Relaxed structures: Cu2Al2SbPCl2

Biaxial strain was applied to Cu2Al2SbPCl2 in the (100) plane. Positive strain is tensile. Indices refer to the conventional cell of the ordered crystal (C2). The atoms and the rest of the lattice relaxed, so that the only stress is the imposed one.

Cu2Al2SbPCl2 (C2), relaxed in PBE (VASP):
{"group": "C2", "cell": {"a": 12.434, "b": 5.765, "c": 6.481, "beta": 116.64}, "sites": [["Al", "4c", 0.1149, 0.2366, 0.8663], ["Cl", "4c", 0.2454, 0.4857, 0.1621], ["Cu", "4c", 0.0618, 0.765, 0.2719], ["P", "2a", 0, 0.0289, 0], ["Sb", "2b", 0, 0.4963, 0.5]]}

Cu2Al2SbPCl2 (C2), -1.6% biaxial strain in the (100) plane, relaxed in PBE (VASP):
{"group": "C2", "cell": {"a": 12.557, "b": 5.673, "c": 6.378, "beta": 115.84}, "sites": [["Al", "4c", 0.1159, 0.2377, 0.8661], ["Cl", "4c", 0.2457, 0.4855, 0.1658], ["Cu", "4c", 0.0624, 0.7617, 0.2674], ["P", "2a", 0, 0.0335, 0], ["Sb", "2b", 0, 0.4967, 0.5]]}

Cu2Al2SbPCl2 (C2), -0.8% biaxial strain in the (100) plane, relaxed in PBE (VASP):
{"group": "C2", "cell": {"a": 12.495, "b": 5.719, "c": 6.43, "beta": 116.23}, "sites": [["Al", "4c", 0.1154, 0.2372, 0.8663], ["Cl", "4c", 0.2456, 0.4856, 0.1639], ["Cu", "4c", 0.0622, 0.7635, 0.2699], ["P", "2a", 0, 0.031, 0], ["Sb", "2b", 0, 0.4964, 0.5]]}

Cu2Al2SbPCl2 (C2), +0.8% biaxial strain in the (100) plane, relaxed in PBE (VASP):
{"group": "C2", "cell": {"a": 12.374, "b": 5.811, "c": 6.533, "beta": 117.05}, "sites": [["Al", "4c", 0.1144, 0.2363, 0.8662], ["Cl", "4c", 0.2452, 0.4859, 0.1604], ["Cu", "4c", 0.0615, 0.766, 0.2732], ["P", "2a", 0, 0.0271, 0], ["Sb", "2b", 0, 0.4966, 0.5]]}

Cu2Al2SbPCl2 (C2), +1.6% biaxial strain in the (100) plane, relaxed in PBE (VASP):
{"group": "C2", "cell": {"a": 12.313, "b": 5.857, "c": 6.585, "beta": 117.47}, "sites": [["Al", "4c", 0.1138, 0.2359, 0.8661], ["Cl", "4c", 0.245, 0.4861, 0.1587], ["Cu", "4c", 0.0613, 0.767, 0.2744], ["P", "2a", 0, 0.0253, 0], ["Sb", "2b", 0, 0.4968, 0.5]]}

Cu2Al2SbPCl2 (C2), +1.6% biaxial strain in the (100) plane, other dimensions held, relaxed in PBE (VASP):
{"group": "C2", "cell": {"a": 12.475, "b": 5.857, "c": 6.585, "beta": 117.01}, "sites": [["Al", "4c", 0.1141, 0.2358, 0.8665], ["Cl", "4c", 0.2452, 0.4859, 0.1559], ["Cu", "4c", 0.0583, 0.7673, 0.2719], ["P", "2a", 0, 0.0272, 0], ["Sb", "2b", 0, 0.4948, 0.5]]}
